Trigonal RbLiTlSb from first principles

The starting structure is a calculated one from the Alexandria database (agm005210038).

Method
r2SCAN: meta-GGA DFT (VASP), gave the structure
HSE06: hybrid DFT (VASP), at the r2SCAN geometry

Computing times, on virtual CPUs of a shared Intel Xeon server
Method | k-points | One run
r2SCAN (VASP) | 10×10×10 | not given
SCAN (GPAW) | 10×10×10 | 12 min on 4 CPUs
r2SCAN-L (VASP) | 10×10×10 | not given
HSE06 (VASP) | 10×10×10 | not given
HSE12 (VASP) | 5×5×5 | not given
One run is the wall time to compute the 4-atom cell from scratch, at fixed geometry with those k-points, plus any analysis of its bands, orbitals and charges, which differs between methods. HSE06 (VASP) takes its exact exchange from every second k-point along each axis.

Spin-orbit coupling is left out of the properties listed below, though the crystal holds Sb and Tl. For the thermal conductivity, force constants were fitted to randomly displaced supercells, with k-meshes of their own, for the phonons' Boltzmann equation with three-phonon, four-phonon and isotope scattering. The crystal is perfect, ordered and at its 0 K volume, and conduction and scattering by electrons are left out. With r2SCAN or PBEsol, half of about 90 measured crystals came within a fifth and nine in ten within a factor of 2, not counting the softest and most anharmonic, for which no value is given. Heat that tunnels between modes is added, by Wigner's formula. Where no program gave Born charges under r2SCAN, PBEsol's were used, which in eleven tests changed a value by up to 4%. A random alloy can conduct several times less than an ordered one, and tens of times less if its masses differ widely. A learned potential lacks long-range dipole forces, and is typically 10 to 25% from DFT.

Structure
The crystal is trigonal (R3m). Its primitive cell in POSCAR format:
RbLiTlSb
1.0
2.3857 4.1322 0
-2.3857 4.1322 0
0 -2.7548 6.9425
Li Rb Sb Tl
1 1 1 1
Direct
0.7972 0.7972 0.3915
0.9983 0.9983 0.9949
0.4586 0.4586 0.3757
0.207 0.207 0.6211

Stability
At 0 K, PBEsol in the program VASP finds no imaginary vibration at the zone centre.

Properties
Band gap (eV): r2SCAN gives 0.63, HSE06 gives 0.73
Formation energy (eV/atom): r2SCAN gives −0.497
Volume per atom (Å³): r2SCAN gives 34.22
Mean lattice thermal conductivity at 300 K (W/(m K)): r2SCAN gives 0.621

In r2SCAN the gap is indirect; the valence edge is mainly Sb p and Tl s. WC in the program GPAW disagrees on the band gap, giving 0.32 eV. PBEsol in the program VASP disagrees on the band gap, giving 0.32 eV.